Relaxed structures: Sn2Pt2S7Te

One point defect at a time was put into Sn2Pt2S7Te: S vacancy (site 1 of 5); S vacancy (site 3 of 5); Te-on-Sn antisite (next to 5 S and 1 Te). The perfect cell has 24 atoms. Its lattice was held, and the atoms relaxed.

Sn2Pt2S7Te (Cm), relaxed in r2SCAN:
{"group": "Cm", "cell": {"a": 12.513, "b": 7.319, "c": 7.366, "beta": 124.08}, "sites": [["Pt", "4b", 0.1249, 0.2454, 0.6272], ["S", "2a", 0.1208, 0, 0.8534], ["S", "2a", 0.1218, 0.5, 0.8325], ["S", "2a", 0.1288, 0, 0.4194], ["S", "4b", 0.3555, 0.2464, 0.8581], ["S", "4b", 0.3923, 0.247, 0.3947], ["Sn", "2a", 0.3651, 0, 0.1174], ["Sn", "2a", 0.3765, 0, 0.6288], ["Te", "2a", 0.1415, 0.5, 0.3884]]}

Sn2Pt2S7Te (Cm), relaxed in PBEsol:
{"group": "Cm", "cell": {"a": 12.404, "b": 7.281, "c": 7.311, "beta": 124.0}, "sites": [["Pt", "4b", 0.1247, 0.2452, 0.6274], ["S", "2a", 0.1193, 0, 0.8505], ["S", "2a", 0.1226, 0.5, 0.8328], ["S", "2a", 0.1277, 0, 0.4188], ["S", "4b", 0.3554, 0.2489, 0.8583], ["S", "4b", 0.3919, 0.2494, 0.3947], ["Sn", "2a", 0.366, 0, 0.1185], ["Sn", "2a", 0.3763, 0, 0.629], ["Te", "2a", 0.1442, 0.5, 0.3897]]}

A neutral S vacancy (site 1 of 5) in Sn2Pt2S7Te (Cm), 24-atom cell, relaxed in r2SCAN:
23
Lattice="0 -7.3186 0 -2.107 3.6593 -6.108 12.5131 0 0.0449" pbc="T T T"
S -1.509 1.867 -5.503
S 2.038 -0.077 -5.281
S -0.844 -1.809 -5.249
S 5.399 -1.773 -5.238
S 8.273 -3.612 -5.105
S 5.377 1.867 -5.148
S 2.027 -3.784 -5.047
S 8.168 -0.018 -4.974
Sn 4.239 -3.516 -3.944
Pt 1.08 -1.88 -3.863
Pt 1.215 1.679 -3.86
Sn 10.446 0.055 -3.808
Pt 7.273 -1.836 -3.74
Pt 7.302 1.875 -3.749
S 0.207 -0.028 -2.643
S 6.339 -3.676 -2.485
Te 0.031 -3.866 -2.445
S 2.998 -1.922 -2.405
S 9.259 -5.494 -2.331
S 9.241 -1.804 -2.349
Te 6.094 0.045 -2.271
Sn 8.487 0.001 -0.688
Sn 2.018 -3.404 -0.494

A neutral S vacancy (site 1 of 5) in Sn2Pt2S7Te (Cm), 24-atom cell, relaxed in PBEsol:
23
Lattice="0 -7.281 0 -2.0905 3.6405 -6.0694 12.404 0 0.0484" pbc="T T T"
S -1.541 1.905 -5.469
S -0.836 -1.787 -5.233
S 5.359 -1.771 -5.191
S 2.029 -0.061 -5.249
S 5.338 1.812 -5.098
S 1.989 -3.742 -5.046
S 8.218 -3.619 -5.034
S 8.094 -0.031 -4.926
Sn 4.194 -3.53 -3.915
Pt 1.076 -1.85 -3.86
Pt 1.191 1.692 -3.878
Sn 10.359 0.061 -3.769
Pt 7.216 -1.848 -3.699
Pt 7.245 1.85 -3.705
S 0.231 -0.005 -2.637
Te -0.004 -3.825 -2.462
S 6.293 -3.674 -2.452
S 2.973 -1.891 -2.406
S 9.188 -5.458 -2.293
S 9.174 -1.825 -2.326
Te 6.028 0.022 -2.238
Sn 8.419 -0.021 -0.67
Sn 1.98 -3.351 -0.503

A neutral S vacancy (site 3 of 5) in Sn2Pt2S7Te (Cm), 24-atom cell, relaxed in r2SCAN:
23
Lattice="0 -7.3186 0 -2.107 3.6593 -6.108 12.5131 0 0.0449" pbc="T T T"
S 5.48 -1.883 -5.229
S -0.876 -1.811 -5.239
S 2.05 0 -5.208
S -0.876 1.811 -5.239
S 5.48 1.883 -5.229
S 1.98 -3.659 -5.066
S 8.229 0 -5.038
Sn 4.217 -3.659 -3.795
Pt 1.061 -1.8 -3.829
Pt 7.302 -1.812 -3.757
Sn 10.417 0 -3.802
Pt 1.061 1.8 -3.829
Pt 7.302 1.812 -3.757
S 6.461 -3.659 -2.574
S 0.143 0 -2.569
S 2.999 -5.465 -2.398
Te -0.141 -3.659 -2.373
S 2.999 -1.853 -2.398
S 9.22 -5.534 -2.349
S 9.22 -1.784 -2.349
Te 5.792 0 -2.301
Sn 8.15 0 -0.839
Sn 2.182 -3.659 -0.694

A neutral S vacancy (site 3 of 5) in Sn2Pt2S7Te (Cm), 24-atom cell, relaxed in PBEsol:
23
Lattice="0 -7.281 0 -2.0905 3.6405 -6.0694 12.404 0 0.0484" pbc="T T T"
S 5.421 -1.853 -5.197
S -0.855 -1.821 -5.194
S -0.855 1.821 -5.194
S 5.421 1.853 -5.197
S 2.049 0 -5.142
S 1.959 -3.64 -5.023
S 8.15 0 -5.011
Sn 4.188 -3.64 -3.769
Pt 1.066 -1.788 -3.792
Sn 10.333 0 -3.766
Pt 1.066 1.788 -3.792
Pt 7.238 -1.799 -3.741
Pt 7.238 1.799 -3.741
S 6.424 -3.64 -2.559
S 0.161 0 -2.539
S 2.992 -5.454 -2.366
Te -0.155 -3.64 -2.352
S 2.992 -1.827 -2.366
Te 5.657 0 -2.361
S 9.135 -5.489 -2.337
S 9.135 -1.792 -2.337
Sn 8.028 0 -0.862
Sn 2.167 -3.64 -0.677

A neutral Te-on-Sn antisite (next to 5 S and 1 Te) in Sn2Pt2S7Te (Cm), 24-atom cell, relaxed in r2SCAN:
24
Lattice="0 -7.3186 0 -2.107 3.6593 -6.108 12.5131 0 0.0449" pbc="T T T"
S 8.29 -3.659 -5.171
S 5.375 -1.853 -5.222
S -0.924 -1.824 -5.222
S -0.924 1.824 -5.222
S 5.375 1.853 -5.222
S 1.928 -3.659 -5.076
S 2.148 0 -5.082
S 8.186 0 -5.042
Sn 4.153 -3.659 -3.837
Pt 7.294 -1.864 -3.798
Pt 1.044 -1.79 -3.826
Sn 10.399 0 -3.782
Pt 1.044 1.79 -3.826
Pt 7.294 1.864 -3.798
S 0.124 0 -2.561
S 3.011 -5.529 -2.463
S 6.375 -3.659 -2.536
S 3.011 -1.789 -2.463
S 9.241 -5.506 -2.371
Te -0.232 -3.659 -2.382
S 9.241 -1.813 -2.371
Te 6.097 0 -2.343
Te 2.164 -3.659 -0.723
Sn 8.434 0 -0.681

A neutral Te-on-Sn antisite (next to 5 S and 1 Te) in Sn2Pt2S7Te (Cm), 24-atom cell, relaxed in PBEsol:
24
Lattice="0 -7.281 0 -2.0905 3.6405 -6.0694 12.404 0 0.0484" pbc="T T T"
S -0.912 -1.835 -5.192
S 5.327 -1.825 -5.184
S -0.912 1.835 -5.192
S 5.327 1.825 -5.184
S 8.224 -3.64 -5.115
S 1.902 -3.64 -5.041
S 2.13 0 -5.047
S 8.103 0 -5.008
Sn 4.12 -3.64 -3.807
Pt 7.234 -1.856 -3.77
Pt 1.036 -1.78 -3.803
Sn 10.313 0 -3.76
Pt 1.036 1.78 -3.803
Pt 7.234 1.856 -3.77
S 6.333 -3.64 -2.512
S 0.132 0 -2.542
S 2.988 -5.521 -2.438
S 9.167 -5.46 -2.354
Te -0.268 -3.64 -2.383
S 2.988 -1.76 -2.438
S 9.167 -1.821 -2.354
Te 6.017 0 -2.332
Te 2.139 -3.64 -0.728
Sn 8.354 0 -0.679
